Relaxed structures: Ta4Nb3W

One point defect at a time was put into Ta4Nb3W: Ta vacancy (14-fold site); Nb-on-Ta antisite (14-fold site); W vacancy. The perfect cell has 32 atoms. Its lattice was held, and the atoms relaxed.

A neutral Ta vacancy (14-fold site) in Ta4Nb3W (P4/mmm), 32-atom cell, relaxed in r2SCAN (VASP):
{"group": "I4mm", "cell": {"a": 6.557, "c": 26.384}, "sites": [["Nb", "8c", 0.2438, 0.2438, 0.1278], ["Nb", "8c", 0.2483, 0.2483, 0.5006], ["Nb", "8c", 0.2494, 0.2494, 0.873], ["Ta", "2a", 0, 0, 0.0597], ["Ta", "2a", 0, 0, 0.3081], ["Ta", "2a", 0, 0, 0.4378], ["Ta", "2a", 0, 0, 0.5642], ["Ta", "2a", 0, 0, 0.6901], ["Ta", "2a", 0, 0, 0.8103], ["Ta", "2a", 0, 0, 0.9364], ["Ta", "4b", 0, 0.5, 0.0657], ["Ta", "4b", 0, 0.5, 0.1907], ["Ta", "4b", 0, 0.5, 0.3083], ["Ta", "4b", 0, 0.5, 0.4362], ["W", "8c", 0.249, 0.249, 0.249]]}

A neutral Ta vacancy (14-fold site) in Ta4Nb3W (P4/mmm), 32-atom cell, relaxed in PBEsol (VASP):
{"group": "I4mm", "cell": {"a": 6.504, "c": 26.163}, "sites": [["Nb", "8c", 0.2449, 0.2449, 0.1276], ["Nb", "8c", 0.2488, 0.2488, 0.5006], ["Nb", "8c", 0.2497, 0.2497, 0.8731], ["Ta", "2a", 0, 0, 0.0604], ["Ta", "2a", 0, 0, 0.3086], ["Ta", "2a", 0, 0, 0.4377], ["Ta", "2a", 0, 0, 0.5638], ["Ta", "2a", 0, 0, 0.6896], ["Ta", "2a", 0, 0, 0.8103], ["Ta", "2a", 0, 0, 0.9364], ["Ta", "4b", 0, 0.5, 0.0654], ["Ta", "4b", 0, 0.5, 0.1903], ["Ta", "4b", 0, 0.5, 0.3088], ["Ta", "4b", 0, 0.5, 0.4364], ["W", "8c", 0.2491, 0.2491, 0.249]]}

A neutral Nb-on-Ta antisite (14-fold site) in Ta4Nb3W (P4/mmm), 32-atom cell, relaxed in r2SCAN (VASP):
{"group": "I4mm", "cell": {"a": 6.557, "c": 26.384}, "sites": [["Nb", "2a", 0, 0, 0.1898], ["Nb", "8c", 0.2494, 0.2494, 0.126], ["Nb", "8c", 0.2497, 0.2497, 0.5], ["Nb", "8c", 0.2498, 0.2498, 0.8741], ["Ta", "2a", 0, 0, 0.0625], ["Ta", "2a", 0, 0, 0.3102], ["Ta", "2a", 0, 0, 0.4369], ["Ta", "2a", 0, 0, 0.5636], ["Ta", "2a", 0, 0, 0.6903], ["Ta", "2a", 0, 0, 0.8096], ["Ta", "2a", 0, 0, 0.9367], ["Ta", "4b", 0, 0.5, 0.0635], ["Ta", "4b", 0, 0.5, 0.1903], ["Ta", "4b", 0, 0.5, 0.3096], ["Ta", "4b", 0, 0.5, 0.4367], ["W", "8c", 0.2496, 0.2496, 0.25]]}

A neutral Nb-on-Ta antisite (14-fold site) in Ta4Nb3W (P4/mmm), 32-atom cell, relaxed in PBEsol (VASP):
{"group": "I4mm", "cell": {"a": 6.504, "c": 26.163}, "sites": [["Nb", "2a", 0, 0, 0.1895], ["Nb", "8c", 0.2495, 0.2495, 0.1259], ["Nb", "8c", 0.2498, 0.2498, 0.5], ["Nb", "8c", 0.2498, 0.2498, 0.8742], ["Ta", "2a", 0, 0, 0.0627], ["Ta", "2a", 0, 0, 0.3104], ["Ta", "2a", 0, 0, 0.4369], ["Ta", "2a", 0, 0, 0.5636], ["Ta", "2a", 0, 0, 0.69], ["Ta", "2a", 0, 0, 0.81], ["Ta", "2a", 0, 0, 0.9367], ["Ta", "4b", 0, 0.5, 0.0634], ["Ta", "4b", 0, 0.5, 0.1899], ["Ta", "4b", 0, 0.5, 0.31], ["Ta", "4b", 0, 0.5, 0.4368], ["W", "8c", 0.2496, 0.2496, 0.25]]}

A neutral W vacancy in Ta4Nb3W (P4/mmm), 32-atom cell, relaxed in r2SCAN (VASP):
{"group": "I4/mmm", "cell": {"a": 6.557, "c": 26.384}, "sites": [["Nb", "4d", 0, 0.5, 0.25], ["Nb", "4e", 0, 0, 0.1244], ["Nb", "4e", 0, 0, 0.2491], ["Nb", "4e", 0, 0, 0.3745], ["Nb", "8g", 0, 0.5, 0.1226], ["Ta", "16m", 0.2494, 0.2494, 0.4412], ["Ta", "16m", 0.2497, 0.2497, 0.1862], ["W", "2a", 0, 0, 0], ["W", "4c", 0, 0.5, 0]]}

A neutral W vacancy in Ta4Nb3W (P4/mmm), 32-atom cell, relaxed in PBEsol (VASP):
{"group": "I4/mmm", "cell": {"a": 6.504, "c": 26.163}, "sites": [["Nb", "4d", 0, 0.5, 0.25], ["Nb", "4e", 0, 0, 0.1245], ["Nb", "4e", 0, 0, 0.2493], ["Nb", "4e", 0, 0, 0.3747], ["Nb", "8g", 0, 0.5, 0.1228], ["Ta", "16m", 0.249, 0.249, 0.4409], ["Ta", "16m", 0.2498, 0.2498, 0.1861], ["W", "2a", 0, 0, 0], ["W", "4c", 0, 0.5, 0]]}
